Relaxed structures: LaPdIn4

Films of LaPdIn4 with (110) faces were cut to different thicknesses. Each has the bulk's composition, and bare surfaces. The in-plane lattice was held at the bulk's, and all atoms relaxed.

LaPdIn4 (Cmcm), relaxed in PBEsol:
{"group": "Cmcm", "cell": {"a": 4.561, "b": 16.904, "c": 7.279}, "sites": [["In", "4a", 0, 0, 0], ["In", "4c", 0, 0.4316, 0.25], ["In", "8f", 0, 0.1833, 0.5493], ["La", "4c", 0, 0.3793, 0.75], ["Pd", "4c", 0, 0.2754, 0.25]]}

LaPdIn4 (Cmcm), relaxed in r2SCAN+rVV10:
{"group": "Cmcm", "cell": {"a": 4.575, "b": 16.977, "c": 7.329}, "sites": [["In", "4a", 0, 0, 0], ["In", "4c", 0, 0.4306, 0.25], ["In", "8f", 0, 0.1838, 0.5501], ["La", "4c", 0, 0.3802, 0.75], ["Pd", "4c", 0, 0.2749, 0.25]]}

The (110) surface of LaPdIn4 (Cmcm), 4.4 Å film, relaxed in r2SCAN:
12
Lattice="7.3751 0 0 0 8.8375 0 0 0 16.8012" pbc="T T F"
In 1.844 0.578 6.843
In 4.076 4.709 7.118
In 6.986 4.709 7.118
La 5.531 1.627 7.23
Pd 1.844 3.199 7.372
In 0 7.638 8.401
In 3.688 7.638 8.401
Pd 5.531 3.24 9.429
La 1.844 4.811 9.572
In 0.389 1.73 9.683
In 3.299 1.73 9.683
In 5.531 5.86 9.959

The (110) surface of LaPdIn4 (Cmcm), 4.4 Å film, relaxed in PBEsol:
12
Lattice="7.2795 0 0 0 8.7543 0 0 0 16.8012" pbc="T T F"
In 1.82 0.553 6.816
In 4.019 4.677 7.146
In 6.901 4.677 7.146
La 5.46 1.622 7.224
Pd 1.82 3.148 7.387
In 0 7.566 8.401
In 3.64 7.566 8.401
Pd 5.46 3.23 9.414
La 1.82 4.756 9.577
In 0.379 1.701 9.655
In 3.261 1.701 9.655
In 5.46 5.825 9.985

The (110) surface of LaPdIn4 (Cmcm), 8.8 Å film, relaxed in r2SCAN:
24
Lattice="7.3751 0 0 0 8.8375 0 0 0 21.2047" pbc="T T F"
In 1.844 0.491 6.578
La 5.531 1.418 6.869
Pd 1.844 3.066 7.399
In 4.074 4.57 7.369
In 6.989 4.57 7.369
In 3.877 7.568 8.232
In 7.186 7.568 8.232
In 0.324 1.763 9.275
In 3.364 1.763 9.275
Pd 5.531 3.32 9.61
La 1.844 5.053 9.884
In 5.531 5.88 10.407
In 1.844 8.196 10.797
La 5.531 0.186 11.321
Pd 1.844 1.919 11.595
In 4.011 3.476 11.93
In 7.051 3.476 11.93
In 0.189 6.509 12.972
In 3.498 6.509 12.972
In 0.386 0.669 13.836
In 3.302 0.669 13.836
Pd 5.531 2.173 13.806
La 1.844 3.822 14.336
In 5.531 4.748 14.627

The (110) surface of LaPdIn4 (Cmcm), 8.8 Å film, relaxed in PBEsol:
24
Lattice="7.2795 0 0 0 8.7543 0 0 0 21.2047" pbc="T T F"
In 1.82 0.486 6.608
La 5.46 1.437 6.915
Pd 1.82 3.043 7.416
In 4.016 4.555 7.385
In 6.903 4.555 7.385
In 3.817 7.508 8.256
In 7.103 7.508 8.256
In 0.318 1.733 9.29
In 3.322 1.733 9.29
Pd 5.46 3.31 9.598
La 1.82 4.973 9.883
In 5.46 5.856 10.409
In 1.82 8.088 10.796
La 5.46 0.217 11.322
Pd 1.82 1.88 11.606
In 3.958 3.457 11.915
In 6.961 3.457 11.915
In 0.177 6.437 12.949
In 3.463 6.437 12.949
In 0.376 0.635 13.819
In 3.263 0.635 13.819
Pd 5.46 2.147 13.789
La 1.82 3.753 14.29
In 5.46 4.704 14.597

The (110) surface of LaPdIn4 (Cmcm), 13.2 Å film, relaxed in r2SCAN:
36
Lattice="7.3751 0 0 0 8.8375 0 0 0 25.6082" pbc="T T F"
In 1.844 0.533 6.555
La 5.531 1.469 6.903
Pd 1.844 3.081 7.418
In 4.07 4.585 7.36
In 6.993 4.585 7.36
In 3.841 7.579 8.146
In 7.221 7.579 8.146
In 0.352 1.757 9.287
In 3.336 1.757 9.287
Pd 5.531 3.271 9.622
La 1.844 5.032 9.917
In 5.531 5.855 10.179
In 1.844 8.164 10.739
La 5.531 0.123 11.173
Pd 1.844 1.861 11.66
In 4.034 3.424 11.967
In 7.028 3.424 11.967
In 0 6.439 12.804
In 3.688 6.439 12.804
In 0.347 0.616 13.641
In 3.341 0.616 13.641
Pd 5.531 2.179 13.949
La 1.844 3.917 14.436
In 5.531 4.714 14.869
In 1.844 7.023 15.429
La 5.531 7.845 15.691
Pd 1.844 0.769 15.987
In 4.039 2.283 16.322
In 7.023 2.283 16.322
In 0.154 5.298 17.462
In 3.534 5.298 17.462
Pd 5.531 0.959 18.19
In 0.382 8.292 18.248
In 3.306 8.292 18.248
La 1.844 2.571 18.705
In 5.531 3.507 19.053

The (110) surface of LaPdIn4 (Cmcm), 13.2 Å film, relaxed in PBEsol:
36
Lattice="7.2795 0 0 0 8.7543 0 0 0 25.6082" pbc="T T F"
In 1.82 0.531 6.597
La 5.46 1.481 6.956
Pd 1.82 3.06 7.449
In 4.014 4.569 7.401
In 6.905 4.569 7.401
In 3.785 7.524 8.191
In 7.134 7.524 8.191
In 0.341 1.731 9.311
In 3.299 1.731 9.311
Pd 5.46 3.268 9.632
La 1.82 4.961 9.934
In 5.46 5.834 10.217
In 1.82 8.062 10.764
La 5.46 0.151 11.194
Pd 1.82 1.837 11.664
In 3.978 3.408 11.973
In 6.941 3.408 11.973
In 0 6.378 12.804
In 3.64 6.378 12.804
In 0.339 0.594 13.635
In 3.301 0.594 13.635
Pd 5.46 2.165 13.944
La 1.82 3.851 14.415
In 5.46 4.694 14.844
In 1.82 6.922 15.391
La 5.46 7.795 15.674
Pd 1.82 0.734 15.976
In 3.981 2.27 16.298
In 6.938 2.27 16.298
In 0.146 5.232 17.417
In 3.494 5.232 17.417
Pd 5.46 0.942 18.16
In 0.374 8.188 18.207
In 3.266 8.188 18.207
La 1.82 2.52 18.652
In 5.46 3.471 19.011

The (110) surface of LaPdIn4 (Cmcm), 13.2 Å film, relaxed in r2SCAN+rVV10:
36
Lattice="7.3288 0 0 0 8.7913 0 0 0 25.6082" pbc="T T F"
In 1.832 0.521 6.576
La 5.497 1.464 6.909
Pd 1.832 3.063 7.431
In 4.041 4.574 7.382
In 6.952 4.574 7.382
In 3.813 7.543 8.182
In 7.181 7.543 8.182
In 0.349 1.744 9.297
In 3.316 1.744 9.297
Pd 5.497 3.26 9.627
La 1.832 5.002 9.933
In 5.497 5.83 10.2
In 1.832 8.116 10.759
La 5.497 0.13 11.181
Pd 1.832 1.853 11.663
In 4.01 3.412 11.97
In 6.983 3.412 11.97
In 0 6.405 12.804
In 3.664 6.405 12.804
In 0.346 0.607 13.638
In 3.318 0.607 13.638
Pd 5.497 2.165 13.945
La 1.832 3.888 14.427
In 5.497 4.694 14.85
In 1.832 6.98 15.408
La 5.497 7.809 15.675
Pd 1.832 0.759 15.981
In 4.013 2.275 16.312
In 6.98 2.275 16.312
In 0.148 5.267 17.426
In 3.516 5.267 17.426
Pd 5.497 0.955 18.177
In 0.377 8.236 18.226
In 3.288 8.236 18.226
La 1.832 2.555 18.699
In 5.497 3.497 19.032
